Crystal record: SrLiTeF (P4/nmm)

SrLiTeF was modelled from SrCuTeF (P4/nmm) by replacing Cu by Li.

How was it computed?
Structure relaxed by PBEsol in the program Quantum ESPRESSO. Relaxed separately: the hybrid HSE06 (VASP) and the machine-learned potential PET-MAD-S 1.6+D3(BJ).

Computing times, on virtual CPUs of a shared Intel Xeon server
Method | k-points | One run
PBEsol (Quantum ESPRESSO) | 6×6×3 | 2.9 min on 1 CPU
r2SCAN (VASP) | 6×6×3 | not given
mBEEF (VASP) | 6×6×3 | not given
HSE06 (VASP) | 4×4×2 | not given
PET-MAD-S 1.6+D3(BJ) | n/a | under 1 s on 1 CPU
One run is the wall time to compute the 8-atom cell from scratch, at fixed geometry with those k-points, plus any analysis of its bands, orbitals and charges, which differs between methods. Semilocal runs correct the energies, forces and stresses of HSE06 (VASP) for a coarse k-mesh, and a single run's time leaves them out.

Spin-orbit coupling is left out of the properties listed below, though the crystal holds Te. The HSE06 k-mesh is coarse, which can put its gap about 0.05 eV off.

Where are the atoms?
The crystal is tetragonal (P4/nmm). Its primitive cell in JSON:
{"lattice_angstrom": [[4.2718, 0.0, 0.0], [0.0, 4.2718, 0.0], [0.0, 0.0, 9.3876]], "species": ["F", "F", "Li", "Li", "Sr", "Sr", "Te", "Te"], "fractional": [[0.0, 0.0, 0.5], [0.5, 0.5, 0.5], [0.0, 0.0, 0.0], [0.5, 0.5, 0.0], [0.5, 0.0, 0.3625], [0.0, 0.5, 0.6375], [0.5, 0.0, 0.8167], [0.0, 0.5, 0.1833]]}

What does the calculation predict?
Property | Method and value
Band gap (eV) | PBEsol gives 2.53, HSE06 gives 3.39
Formation energy (eV/atom) | PBEsol gives −2.320, HSE06 gives −2.465, PET-MAD-S 1.6+D3(BJ) gives −2.625
Volume per atom (Å³) | PBEsol gives 21.41, HSE06 gives 22.14, PET-MAD-S 1.6+D3(BJ) gives 21.59
Bulk modulus (GPa) | PBEsol gives 43, PET-MAD-S 1.6+D3(BJ) gives 45
Harmonic-mean electron mass (m_e) | PBEsol gives 0.365

In PBEsol the gap is direct; the valence edge is mainly Te p.

What is known of its stability?
At 0 K, PBEsol finds no imaginary vibration at the zone centre.